Relaxed structures: Ca2MgS3

In Ca2MgS3, every S atom was replaced by Se or Te. Each began in the structure of Ca2MgS3, and the atoms and the lattice relaxed within its symmetry.

Ca2MgS3 (P-3m1), relaxed in LDA (ABINIT):
{"group": "P-3m1", "cell": {"a": 3.835, "c": 9.381}, "sites": [["Ca", "2d", "1/3", "2/3", 0.3255], ["Mg", "1a", 0, 0, 0], ["S", "1b", 0, 0, 0.5], ["S", "2d", "1/3", "2/3", 0.8499]]}

Ca2MgS3 (P-3m1), relaxed in SCAN+rVV10 (VASP):
{"group": "P-3m1", "cell": {"a": 3.903, "c": 9.57}, "sites": [["Ca", "2d", "1/3", "2/3", 0.3256], ["Mg", "1a", 0, 0, 0], ["S", "1b", 0, 0, 0.5], ["S", "2d", "1/3", "2/3", 0.8516]]}

Ca2MgS3 (P-3m1), relaxed in PBEsol+D3(BJ) (SIESTA):
{"group": "P-3m1", "cell": {"a": 3.847, "c": 9.39}, "sites": [["Ca", "2d", "1/3", "2/3", 0.3251], ["Mg", "1a", 0, 0, 0], ["S", "1b", 0, 0, 0.5], ["S", "2d", "1/3", "2/3", 0.8499]]}

Ca2MgSe3 (P-3m1), relaxed in LDA (ABINIT):
{"group": "P-3m1", "cell": {"a": 4.003, "c": 9.799}, "sites": [["Ca", "2d", "1/3", "2/3", 0.3263], ["Mg", "1a", 0, 0, 0], ["Se", "1b", 0, 0, 0.5], ["Se", "2d", "1/3", "2/3", 0.8491]]}

Ca2MgSe3 (P-3m1), relaxed in SCAN+rVV10 (VASP):
{"group": "P-3m1", "cell": {"a": 4.078, "c": 9.992}, "sites": [["Ca", "2d", "1/3", "2/3", 0.3256], ["Mg", "1a", 0, 0, 0], ["Se", "1b", 0, 0, 0.5], ["Se", "2d", "1/3", "2/3", 0.8509]]}

Ca2MgSe3 (P-3m1), relaxed in PBEsol+D3(BJ) (SIESTA):
{"group": "P-3m1", "cell": {"a": 4.02, "c": 9.819}, "sites": [["Ca", "2d", "1/3", "2/3", 0.326], ["Mg", "1a", 0, 0, 0], ["Se", "1b", 0, 0, 0.5], ["Se", "2d", "1/3", "2/3", 0.8487]]}

Ca2MgTe3 (P-3m1), relaxed in LDA (ABINIT):
{"group": "P-3m1", "cell": {"a": 4.303, "c": 10.569}, "sites": [["Ca", "2d", "1/3", "2/3", 0.3275], ["Mg", "1a", 0, 0, 0], ["Te", "1b", 0, 0, 0.5], ["Te", "2d", "1/3", "2/3", 0.8481]]}

Ca2MgTe3 (P-3m1), relaxed in SCAN+rVV10 (VASP):
{"group": "P-3m1", "cell": {"a": 4.392, "c": 10.805}, "sites": [["Ca", "2d", "1/3", "2/3", 0.3275], ["Mg", "1a", 0, 0, 0], ["Te", "1b", 0, 0, 0.5], ["Te", "2d", "1/3", "2/3", 0.8495]]}

Ca2MgTe3 (P-3m1), relaxed in PBEsol+D3(BJ) (SIESTA):
{"group": "P-3m1", "cell": {"a": 4.31, "c": 10.58}, "sites": [["Ca", "2d", "1/3", "2/3", 0.3272], ["Mg", "1a", 0, 0, 0], ["Te", "1b", 0, 0, 0.5], ["Te", "2d", "1/3", "2/3", 0.8479]]}

Ca2MgSe3 (P-3m1), held on the lattice of Ca2MgS3, relaxed in LDA (ABINIT):
{"group": "P-3m1", "cell": {"a": 3.835, "c": 9.382}, "sites": [["Ca", "2d", "1/3", "2/3", 0.3258], ["Mg", "1a", 0, 0, 0], ["Se", "1b", 0, 0, 0.5], ["Se", "2d", "1/3", "2/3", 0.8496]]}

Ca2MgSe3 (P-3m1), held on the lattice of Ca2MgS3, relaxed in SCAN+rVV10 (VASP):
{"group": "P-3m1", "cell": {"a": 3.903, "c": 9.57}, "sites": [["Ca", "2d", "1/3", "2/3", 0.3254], ["Mg", "1a", 0, 0, 0], ["Se", "1b", 0, 0, 0.5], ["Se", "2d", "1/3", "2/3", 0.8513]]}

Ca2MgSe3 (P-3m1), held on the lattice of Ca2MgS3, relaxed in PBEsol+D3(BJ) (SIESTA):
{"group": "P-3m1", "cell": {"a": 3.847, "c": 9.391}, "sites": [["Ca", "2d", "1/3", "2/3", 0.3256], ["Mg", "1a", 0, 0, 0], ["Se", "1b", 0, 0, 0.5], ["Se", "2d", "1/3", "2/3", 0.8492]]}
